Relaxed structures: IrSnSe4

Biaxial strain was applied to IrSnSe4 in the (100) plane. Positive strain is tensile. Indices refer to the conventional cell of the ordered crystal (C2/m). On the hexagonal axes of the simpler crystal in which Sn and Ir aren't told apart, (100) is of the type {0001}. The atoms and the rest of the lattice relaxed, so that the only stress is the imposed one.

IrSnSe4 (C2/m), relaxed in HSE06+D3(BJ) (our DFT code):
{"group": "C2/m", "cell": {"a": 11.12, "b": 3.657, "c": 6.572, "beta": 103.41}, "sites": [["Ir", "2d", 0, 0.5, 0.5], ["Se", "4i", 0.1241, 0, 0.3997], ["Se", "4i", 0.1358, 0.5, 0.8524], ["Sn", "2a", 0, 0, 0]]}

IrSnSe4 (C2/m), relaxed in vdW-DF-cx (SIESTA):
{"group": "C2/m", "cell": {"a": 11.467, "b": 3.726, "c": 6.725, "beta": 102.8}, "sites": [["Ir", "2d", 0, 0.5, 0.5], ["Se", "4i", 0.1236, 0, 0.3979], ["Se", "4i", 0.1359, 0.5, 0.8472], ["Sn", "2a", 0, 0, 0]]}

IrSnSe4 (C2/m), -1.6% biaxial strain in the (100) plane, relaxed in r2SCAN+D3(BJ) (our DFT code):
{"group": "C2/m", "cell": {"a": 11.64, "b": 3.654, "c": 6.541, "beta": 102.05}, "sites": [["Ir", "2d", 0, 0.5, 0.5], ["Se", "4i", 0.1208, 0, 0.3948], ["Se", "4i", 0.1319, 0.5, 0.8488], ["Sn", "2a", 0, 0, 0]]}

IrSnSe4 (C2/m), -1.6% biaxial strain in the (100) plane, relaxed in rVV10 (our DFT code):
{"group": "C2/m", "cell": {"a": 11.708, "b": 3.736, "c": 6.699, "beta": 102.06}, "sites": [["Ir", "2d", 0, 0.5, 0.5], ["Se", "4i", 0.1222, 0, 0.3956], ["Se", "4i", 0.1349, 0.5, 0.8461], ["Sn", "2a", 0, 0, 0]]}

IrSnSe4 (C2/m), -1.6% biaxial strain in the (100) plane, relaxed in HSE06+D3(BJ) (our DFT code):
{"group": "C2/m", "cell": {"a": 11.212, "b": 3.598, "c": 6.468, "beta": 102.9}, "sites": [["Ir", "2d", 0, 0.5, 0.5], ["Se", "4i", 0.1255, 0, 0.3981], ["Se", "4i", 0.1369, 0.5, 0.8524], ["Sn", "2a", 0, 0, 0]]}

IrSnSe4 (C2/m), -1.6% biaxial strain in the (100) plane, relaxed in vdW-DF-cx (SIESTA):
{"group": "C2/m", "cell": {"a": 11.59, "b": 3.666, "c": 6.617, "beta": 102.25}, "sites": [["Ir", "2d", 0, 0.5, 0.5], ["Se", "4i", 0.1245, 0, 0.3958], ["Se", "4i", 0.1367, 0.5, 0.8473], ["Sn", "2a", 0, 0, 0]]}

IrSnSe4 (C2/m), -0.8% biaxial strain in the (100) plane, relaxed in r2SCAN+D3(BJ) (our DFT code):
{"group": "C2/m", "cell": {"a": 11.573, "b": 3.684, "c": 6.593, "beta": 102.29}, "sites": [["Ir", "2d", 0, 0.5, 0.5], ["Se", "4i", 0.1203, 0, 0.3957], ["Se", "4i", 0.1315, 0.5, 0.8486], ["Sn", "2a", 0, 0, 0]]}

IrSnSe4 (C2/m), -0.8% biaxial strain in the (100) plane, relaxed in rVV10 (our DFT code):
{"group": "C2/m", "cell": {"a": 11.643, "b": 3.766, "c": 6.753, "beta": 102.31}, "sites": [["Ir", "2d", 0, 0.5, 0.5], ["Se", "4i", 0.1218, 0, 0.3966], ["Se", "4i", 0.1346, 0.5, 0.8459], ["Sn", "2a", 0, 0, 0]]}

IrSnSe4 (C2/m), -0.8% biaxial strain in the (100) plane, relaxed in HSE06+D3(BJ) (our DFT code):
{"group": "C2/m", "cell": {"a": 11.159, "b": 3.627, "c": 6.52, "beta": 103.14}, "sites": [["Ir", "2d", 0, 0.5, 0.5], ["Se", "4i", 0.1248, 0, 0.3988], ["Se", "4i", 0.1364, 0.5, 0.8524], ["Sn", "2a", 0, 0, 0]]}

IrSnSe4 (C2/m), -0.8% biaxial strain in the (100) plane, relaxed in vdW-DF-cx (SIESTA):
{"group": "C2/m", "cell": {"a": 11.527, "b": 3.696, "c": 6.671, "beta": 102.5}, "sites": [["Ir", "2d", 0, 0.5, 0.5], ["Se", "4i", 0.1241, 0, 0.3967], ["Se", "4i", 0.1363, 0.5, 0.8471], ["Sn", "2a", 0, 0, 0]]}

IrSnSe4 (C2/m), +0.8% biaxial strain in the (100) plane, relaxed in r2SCAN+D3(BJ) (our DFT code):
{"group": "C2/m", "cell": {"a": 11.465, "b": 3.743, "c": 6.7, "beta": 102.85}, "sites": [["Ir", "2d", 0, 0.5, 0.5], ["Se", "4i", 0.1194, 0, 0.3979], ["Se", "4i", 0.1306, 0.5, 0.8485], ["Sn", "2a", 0, 0, 0]]}

IrSnSe4 (C2/m), +0.8% biaxial strain in the (100) plane, relaxed in rVV10 (our DFT code):
{"group": "C2/m", "cell": {"a": 11.548, "b": 3.827, "c": 6.862, "beta": 103.14}, "sites": [["Ir", "2d", 0, 0.5, 0.5], ["Se", "4i", 0.121, 0, 0.4], ["Se", "4i", 0.1337, 0.5, 0.8468], ["Sn", "2a", 0, 0, 0]]}

IrSnSe4 (C2/m), +0.8% biaxial strain in the (100) plane, relaxed in HSE06+D3(BJ) (our DFT code):
{"group": "C2/m", "cell": {"a": 11.077, "b": 3.686, "c": 6.626, "beta": 103.67}, "sites": [["Ir", "2d", 0, 0.5, 0.5], ["Se", "4i", 0.1235, 0, 0.4005], ["Se", "4i", 0.1351, 0.5, 0.8522], ["Sn", "2a", 0, 0, 0]]}

IrSnSe4 (C2/m), +0.8% biaxial strain in the (100) plane, relaxed in vdW-DF-cx (SIESTA):
{"group": "C2/m", "cell": {"a": 11.417, "b": 3.756, "c": 6.778, "beta": 103.19}, "sites": [["Ir", "2d", 0, 0.5, 0.5], ["Se", "4i", 0.1232, 0, 0.3995], ["Se", "4i", 0.1354, 0.5, 0.8476], ["Sn", "2a", 0, 0, 0]]}

IrSnSe4 (C2/m), +1.6% biaxial strain in the (100) plane, relaxed in r2SCAN+D3(BJ) (our DFT code):
{"group": "C2/m", "cell": {"a": 11.42, "b": 3.773, "c": 6.753, "beta": 103.2}, "sites": [["Ir", "2d", 0, 0.5, 0.5], ["Se", "4i", 0.1189, 0, 0.3993], ["Se", "4i", 0.13, 0.5, 0.8486], ["Sn", "2a", 0, 0, 0]]}

IrSnSe4 (C2/m), +1.6% biaxial strain in the (100) plane, relaxed in rVV10 (our DFT code):
{"group": "C2/m", "cell": {"a": 11.513, "b": 3.857, "c": 6.917, "beta": 103.73}, "sites": [["Ir", "2d", 0, 0.5, 0.5], ["Se", "4i", 0.1207, 0, 0.4024], ["Se", "4i", 0.1331, 0.5, 0.8479], ["Sn", "2a", 0, 0, 0]]}

IrSnSe4 (C2/m), +1.6% biaxial strain in the (100) plane, relaxed in HSE06+D3(BJ) (our DFT code):
{"group": "C2/m", "cell": {"a": 11.045, "b": 3.715, "c": 6.678, "beta": 104.15}, "sites": [["Ir", "2d", 0, 0.5, 0.5], ["Se", "4i", 0.1229, 0, 0.4021], ["Se", "4i", 0.1344, 0.5, 0.8531], ["Sn", "2a", 0, 0, 0]]}

IrSnSe4 (C2/m), +1.6% biaxial strain in the (100) plane, relaxed in vdW-DF-cx (SIESTA):
{"group": "C2/m", "cell": {"a": 11.37, "b": 3.786, "c": 6.832, "beta": 103.53}, "sites": [["Ir", "2d", 0, 0.5, 0.5], ["Se", "4i", 0.1227, 0, 0.4009], ["Se", "4i", 0.1348, 0.5, 0.8477], ["Sn", "2a", 0, 0, 0]]}

IrSnSe4 (C2/m), +1.6% biaxial strain in the (100) plane, other dimensions held, relaxed in r2SCAN+D3(BJ) (our DFT code):
{"group": "C2/m", "cell": {"a": 11.522, "b": 3.773, "c": 6.753, "beta": 102.73}, "sites": [["Ir", "2d", 0, 0.5, 0.5], ["Se", "4i", 0.1179, 0, 0.3975], ["Se", "4i", 0.1289, 0.5, 0.8469], ["Sn", "2a", 0, 0, 0]]}

IrSnSe4 (C2/m), +1.6% biaxial strain in the (100) plane, other dimensions held, relaxed in rVV10 (our DFT code):
{"group": "C2/m", "cell": {"a": 11.603, "b": 3.857, "c": 6.917, "beta": 102.89}, "sites": [["Ir", "2d", 0, 0.5, 0.5], ["Se", "4i", 0.1196, 0, 0.3992], ["Se", "4i", 0.132, 0.5, 0.8446], ["Sn", "2a", 0, 0, 0]]}

IrSnSe4 (C2/m), +1.6% biaxial strain in the (100) plane, other dimensions held, relaxed in HSE06+D3(BJ) (our DFT code):
{"group": "C2/m", "cell": {"a": 11.127, "b": 3.715, "c": 6.679, "beta": 103.62}, "sites": [["Ir", "2d", 0, 0.5, 0.5], ["Se", "4i", 0.1219, 0, 0.4002], ["Se", "4i", 0.1335, 0.5, 0.8511], ["Sn", "2a", 0, 0, 0]]}

IrSnSe4 (C2/m), +1.6% biaxial strain in the (100) plane, other dimensions held, relaxed in vdW-DF-cx (SIESTA):
{"group": "C2/m", "cell": {"a": 11.475, "b": 3.786, "c": 6.833, "beta": 102.99}, "sites": [["Ir", "2d", 0, 0.5, 0.5], ["Se", "4i", 0.1217, 0, 0.3989], ["Se", "4i", 0.1336, 0.5, 0.8457], ["Sn", "2a", 0, 0, 0]]}
